Computed properties of Ti4IrAg (P4/mmm)

This crystal was built from Ti4IrRh (P4/mmm) by replacing Rh by Ag.

Our DFT code relaxed the cell in r2SCAN, with our DFT code's soft PAW datasets, plane waves to 500 eV, Gaussian smearing of 0.1 eV. A copy was also relaxed with the hybrid HSE06 (our DFT code).

Computing times, on virtual CPUs of a shared Intel Xeon server
Method | k-points | One run
r2SCAN (our DFT code) | 13×13×4 | 76 s on 1 CPU
r2SCAN-L (VASP) | 13×13×4 | not given
r2SCAN+D3(BJ)-ATM+SOC (our DFT code) | 13×13×4 | 2.1 min on 1 CPU
HSE06 (our DFT code) | 11×11×3 | 55 s on 4 CPUs
HISS (our DFT code) | 11×11×3 | 56 s on 4 CPUs
One run is the wall time to compute the 6-atom cell from scratch, at fixed geometry with those k-points, plus any analysis of its bands, orbitals and charges, which differs between methods.

The plasma energy is the unscreened one, from the bands' slopes on the Fermi surface, which was sampled on a fine grid of its own, and not on the k-mesh. It is not the plasmon's energy, which is shifted by transitions between bands. Among metals that have been measured, Drude fits to optical data mostly come within 10% of such values for simple and noble metals. They are up to about 40% lower for transition metals and their compounds, and lower still for strongly correlated ones. The mean over directions is a root mean square. Spin-orbit coupling can matter with Ir: in tests on metals with 5d elements, it lowered the plasma energy by 5% typically and 17% at most. The resistivity is only the part that phonons cause in a perfect, ordered crystal, by the Boltzmann equation with harmonic phonons and no thermal expansion. In tests, half of 74 compounds measured 1.1 to 2 times r2SCAN's value, or 1.2 to 2.1 times PBEsol's, in part from their defects. A quarter measured more, carbides often several times as much, and a few about a third less than was computed. Spin-orbit coupling is left out, and can matter with Ir: in tests with Ta, W, Re, Ir and Pt, leaving it out put the resistivity 4 to 36% low. The mean over directions is the inverse of the mean conductivity, and is near a polycrystal's value. HSE06 tends to make a metal's bands too wide and its moments too large, so a GGA is often nearer to measurement.

Property | r2SCAN | HSE06
Formation energy (eV/atom) | −0.408 | −0.444
Volume per atom (Å³) | 16.29 | 16.26
Resistivity from phonons at 300 K (mean over directions), in μΩ cm | 26.6 | n/a
Drude plasma energy (mean over directions), in eV | 3.32 | n/a

It has no band gap in r2SCAN, and the states at the Fermi level are mainly Ti d. It has none in HSE06 or HISS either.

At 0 K, r2SCAN finds no imaginary vibration in a supercell of 192 atoms.

The crystal is tetragonal (P4/mmm). Its primitive cell in fractional coordinates:
a, b, c = 3.015, 3.015, 10.753 Å; α, β, γ = 90°, 90°, 90°
Ti 0 0 0.3495
Ti 0 0 0.6505
Ti 0.5 0.5 0.1825
Ti 0.5 0.5 0.8175
Ag 0 0 0
Ir 0.5 0.5 0.5